Computed properties of La3YLu2Sb3Bi3 (Cm)

La3YLu2Sb3Bi3 was modelled from LaYSbBi (R3m) by replacing 66.7% of the Y by Lu in an ordered pattern.

We optimised the atoms and lattice with plane-wave r2SCAN, keeping the symmetry. For comparison we relaxed it with PBEsol and the machine-learned potential PET-OMAD-S.

Computing times, on virtual CPUs of a shared AMD EPYC server
Method | k-points | One run
r2SCAN | 5×5×5 | 2 min on 2 CPUs
PBEsol | 5×5×5 | 2.3 min on 1 CPU
r2SCAN (second run) | 5×5×5 | 77 s on 2 CPUs
HSE06 | 5×5×5 | 1.8 min on 12 CPUs
PET-OMAD-S | n/a | under 1 s on 1 CPU
One run is the wall time to compute the 12-atom cell from scratch, at fixed geometry with those k-points, plus any analysis of its bands, orbitals and charges, which differs between methods.

The density of states is a broadened average over interpolated bands, and can be 20% or more from the value at the Fermi level itself. The k-mesh alone can make changes of about 3% in the density of states, so its trend here is hardly resolved.

Property | Method and value
Formation energy (eV/atom) | r2SCAN gives −1.273, PBEsol gives −1.050, PET-OMAD-S gives −0.927
Volume per atom (Å³) | r2SCAN gives 32.72, PBEsol gives 31.32, PET-OMAD-S gives 31.85
Bulk modulus (GPa) | PBEsol gives 59
Density of states within 0.4 eV of E_F (states/eV per atom) | r2SCAN gives 0.13, PBEsol gives 0.19
Shear modulus (GPa) | PBEsol gives 32

It has no band gap in r2SCAN. It has none in HSE06 either.

At 0 K, r2SCAN finds no imaginary vibration at the zone centre, though PET-OMAD-S finds a vibration that is very soft or unstable.

The crystal is monoclinic (Cm). Its primitive cell in POSCAR format:
La3YLu2Sb3Bi3
1.0
2.264 -1.3071 -7.3679
0.0006 -7.8438 0.0004
-6.7938 3.9224 -0.0007
Lu Y Sb La Bi
2 1 3 3 3
Direct
0.489 0.3325 0.1626
0.489 0.0008 0.4968
0.4903 0.6667 0.8301
0.2623 0.6667 0.0908
0.2611 0.0032 0.7536
0.2611 0.3301 0.4171
0.9992 0.9978 0.9987
0.9992 0.3355 0.6675
0.9992 0.6667 0.333
0.7266 0.6667 0.5721
0.7278 0.0032 0.2459
0.7278 0.3301 0.9094